Relaxed structures: WMoN2

One point defect at a time was put into WMoN2: N vacancy (site 1 of 4); N vacancy (site 2 of 4); N vacancy (site 4 of 4). The perfect cell has 32 atoms. Its lattice was held, and the atoms relaxed.

A neutral N vacancy (site 1 of 4) in WMoN2 (P3m1), 32-atom cell, relaxed in PBE (Quantum ESPRESSO):
{"group": "P3m1", "cell": {"a": 5.718, "c": 11.515}, "sites": [["Mo", "1b", "1/3", "2/3", 0.7502], ["Mo", "1b", "1/3", "2/3", 0.9984], ["Mo", "3d", 0.3333, 0.1666, 0.7512], ["Mo", "3d", 0.3353, 0.1676, 0.9992], ["N", "1a", 0, 0, 0.1339], ["N", "1c", "2/3", "1/3", 0.6266], ["N", "1c", "2/3", "1/3", 0.8714], ["N", "3d", 0.0027, 0.5013, 0.1303], ["N", "3d", 0.166, 0.332, 0.6273], ["N", "3d", 0.1667, 0.3334, 0.8711], ["N", "3d", 0.5008, 0.0016, 0.3699], ["W", "1b", "1/3", "2/3", 0.2492], ["W", "1b", "1/3", "2/3", 0.4995], ["W", "3d", 0.33, 0.165, 0.5004], ["W", "3d", 0.3308, 0.1654, 0.2513]]}

A neutral N vacancy (site 2 of 4) in WMoN2 (P3m1), 32-atom cell, relaxed in PBE (Quantum ESPRESSO):
{"group": "P3m1", "cell": {"a": 5.718, "c": 11.515}, "sites": [["Mo", "1c", "2/3", "1/3", 0.7511], ["Mo", "1c", "2/3", "1/3", 0.9987], ["Mo", "3d", 0.1667, 0.3334, 0.9968], ["Mo", "3d", 0.1668, 0.3337, 0.7491], ["N", "1a", 0, 0, 0.8651], ["N", "1b", "1/3", "2/3", 0.1306], ["N", "1b", "1/3", "2/3", 0.3707], ["N", "3d", 0.0018, 0.5009, 0.6285], ["N", "3d", 0.3317, 0.1659, 0.3699], ["N", "3d", 0.3335, 0.1668, 0.1319], ["N", "3d", 0.5017, 0.0034, 0.8723], ["W", "1c", "2/3", "1/3", 0.2501], ["W", "1c", "2/3", "1/3", 0.5035], ["W", "3d", 0.1644, 0.3287, 0.5029], ["W", "3d", 0.1668, 0.3336, 0.2491]]}

A neutral N vacancy (site 4 of 4) in WMoN2 (P3m1), 32-atom cell, relaxed in PBE (Quantum ESPRESSO):
{"group": "P3m1", "cell": {"a": 5.718, "c": 11.515}, "sites": [["Mo", "1b", "1/3", "2/3", 0.0006], ["Mo", "1b", "1/3", "2/3", 0.7531], ["Mo", "3d", 0.3321, 0.166, 0.9989], ["Mo", "3d", 0.3333, 0.1666, 0.7516], ["N", "1a", 0, 0, 0.366], ["N", "1c", "2/3", "1/3", 0.6284], ["N", "1c", "2/3", "1/3", 0.8724], ["N", "3d", 0.0025, 0.5012, 0.3695], ["N", "3d", 0.1657, 0.3315, 0.8735], ["N", "3d", 0.1668, 0.3337, 0.629], ["N", "3d", 0.5008, 0.0015, 0.1297], ["W", "1b", "1/3", "2/3", 0.2486], ["W", "1b", "1/3", "2/3", 0.5021], ["W", "3d", 0.3308, 0.1654, 0.2464], ["W", "3d", 0.3344, 0.1672, 0.5007]]}
